Relaxed structures: CdHgZnS3

Films of CdHgZnS3 with (010) faces were cut to different thicknesses. Each has the bulk's composition, and bare surfaces. Indices refer to the conventional cell of the ordered crystal (Imm2). On the tetragonal axes of the simpler crystal in which Cd and Hg aren't told apart, (010) is of the type {100}. The in-plane lattice was held at the bulk's, and all atoms relaxed.

The (010) surface of CdHgZnS3 (Imm2), 4.0 Å film, relaxed in LDA (VASP):
12
Lattice="3.9578 0 0 0 17.0976 0 0 0 14.9825" pbc="T T F"
S 0 13.059 5.98
S 0 1.829 6.184
Zn 1.979 13.945 6.704
S 0 7.086 6.844
Hg 1.979 2.821 7.259
Cd 0 16.826 7.386
Cd 1.979 8.278 7.597
Hg 0 11.37 7.724
S 1.979 15.635 8.139
Zn 0 5.397 8.278
S 1.979 10.378 8.799
S 1.979 4.511 9.002

The (010) surface of CdHgZnS3 (Imm2), 5.9 Å film, relaxed in LDA (VASP):
18
Lattice="3.9578 0 0 0 17.0976 0 0 0 16.965" pbc="T T F"
S 0 1.37 6.304
S 0 13.09 6.304
S 0 6.966 6.447
Hg 1.979 2.671 6.902
Cd 1.979 8.283 6.9
Zn 1.979 14.035 6.887
Cd 0 0.112 8.482
S 1.979 4.597 8.482
Zn 0 5.879 8.482
S 1.979 10.185 8.482
Hg 0 11.806 8.482
S 1.979 15.648 8.482
Hg 1.979 2.671 10.063
Cd 1.979 8.283 10.065
Zn 1.979 14.035 10.078
S 0 6.966 10.518
S 0 1.37 10.661
S 0 13.09 10.661

The (010) surface of CdHgZnS3 (Imm2), 7.9 Å film, relaxed in LDA (VASP):
24
Lattice="3.9578 0 0 0 17.0976 0 0 0 18.9474" pbc="T T F"
S 0 1.362 6.277
S 0 13.241 6.308
S 0 6.91 6.367
Hg 1.979 2.606 7.023
Cd 1.979 8.156 6.997
Zn 1.979 14.089 7.047
Hg 0 11.638 8.196
Zn 0 5.743 8.313
Cd 0 0.049 8.363
S 1.979 4.519 8.543
S 1.979 10.091 8.493
S 1.979 15.633 8.687
S 0 7.085 10.26
S 0 13.068 10.404
S 0 1.542 10.454
Cd 1.979 8.597 10.585
Zn 1.979 14.292 10.635
Hg 1.979 3.089 10.752
Zn 0 5.54 11.901
Hg 0 11.155 11.924
Cd 0 16.705 11.95
S 1.979 4.692 12.64
S 1.979 15.459 12.581
S 1.979 9.91 12.671
